Relaxed structures: Ti2NbAl5

One point defect at a time was put into strained Ti2NbAl5: Nb-on-Al antisite (site 2 of 5); Al vacancy (site 3 of 5); Al vacancy (site 5 of 5). The perfect cell has 32 atoms. Its lattice was held, and the atoms relaxed.

Ti2NbAl5 (Pmm2), under -3% of biaxial strain in the (100) plane ({100} on the underlying tetragonal axes), relaxed in PBE (Quantum ESPRESSO):
{"group": "Pmm2", "cell": {"a": 3.918, "b": 4.011, "c": 7.942}, "sites": [["Al", "1a", 0, 0, 0.0029], ["Al", "1a", 0, 0, 0.4968], ["Al", "1b", 0, 0.5, 0.2433], ["Al", "1b", 0, 0.5, 0.7596], ["Al", "1d", 0.5, 0.5, 0.4964], ["Nb", "1c", 0.5, 0, 0.735], ["Ti", "1c", 0.5, 0, 0.2641], ["Ti", "1d", 0.5, 0.5, 0.0018]]}

A neutral Nb-on-Al antisite (site 2 of 5) in Ti2NbAl5 (Pmm2), under -3% of biaxial strain in the (100) plane ({100} on the underlying tetragonal axes), 32-atom cell, relaxed in PBE (Quantum ESPRESSO):
{"group": "Fmm2", "cell": {"a": 8.021, "b": 15.67, "c": 15.883}, "sites": [["Al", "4a", 0, 0, 0.4996], ["Al", "4a", 0, 0, 0.7512], ["Al", "4a", 0, 0, 0.9991], ["Al", "8b", 0.25, 0.25, 0.1221], ["Al", "8b", 0.25, 0.25, 0.3769], ["Al", "8c", 0, 0.2494, 0.752], ["Al", "8c", 0, 0.2499, 0.4979], ["Al", "8d", 0.2465, 0, 0.3768], ["Al", "8d", 0.247, 0, 0.1224], ["Al", "16e", 0.2499, 0.1231, 0.2515], ["Nb", "4a", 0, 0, 0.2494], ["Nb", "8c", 0, 0.1261, 0.631], ["Nb", "8c", 0, 0.1286, 0.1295], ["Ti", "8c", 0, 0.1251, 0.869], ["Ti", "8c", 0, 0.1254, 0.3706], ["Ti", "16e", 0.2495, 0.1249, 0.9995]]}

A neutral Al vacancy (site 3 of 5) in Ti2NbAl5 (Pmm2), under -3% of biaxial strain in the (100) plane ({100} on the underlying tetragonal axes), 32-atom cell, relaxed in PBE (Quantum ESPRESSO):
{"group": "Fmm2", "cell": {"a": 8.021, "b": 15.67, "c": 15.883}, "sites": [["Al", "4a", 0, 0, 0.3762], ["Al", "8c", 0, 0.122, 0.7483], ["Al", "8c", 0, 0.1227, 0.0011], ["Al", "8c", 0, 0.1248, 0.2458], ["Al", "8c", 0, 0.1248, 0.503], ["Al", "8c", 0, 0.2481, 0.3767], ["Al", "16e", 0.2435, 0.122, 0.8764], ["Al", "16e", 0.2498, 0.1255, 0.6235], ["Nb", "8b", 0.25, 0.25, 0.2578], ["Nb", "8d", 0.245, 0, 0.2559], ["Ti", "4a", 0, 0, 0.1221], ["Ti", "4a", 0, 0, 0.6261], ["Ti", "8b", 0.25, 0.25, 0.4925], ["Ti", "8c", 0, 0.2499, 0.6244], ["Ti", "8d", 0.2474, 0, 0.4942]]}

A neutral Al vacancy (site 5 of 5) in Ti2NbAl5 (Pmm2), under -3% of biaxial strain in the (100) plane ({100} on the underlying tetragonal axes), 32-atom cell, relaxed in PBE (Quantum ESPRESSO):
{"group": "Fmm2", "cell": {"a": 8.021, "b": 15.67, "c": 15.883}, "sites": [["Al", "4a", 0, 0, 0.3714], ["Al", "4a", 0, 0, 0.6272], ["Al", "4a", 0, 0, 0.8699], ["Al", "8b", 0.25, 0.25, 0.0009], ["Al", "8b", 0.25, 0.25, 0.2487], ["Al", "8c", 0, 0.1217, 0.0062], ["Al", "8c", 0, 0.1255, 0.5008], ["Al", "8c", 0, 0.2476, 0.128], ["Al", "8c", 0, 0.249, 0.3702], ["Al", "8d", 0.2485, 0, 0.0035], ["Al", "8d", 0.2488, 0, 0.7468], ["Nb", "16e", 0.2492, 0.1246, 0.8822], ["Ti", "8c", 0, 0.1203, 0.2461], ["Ti", "8c", 0, 0.1254, 0.7491], ["Ti", "16e", 0.2435, 0.1261, 0.6185]]}
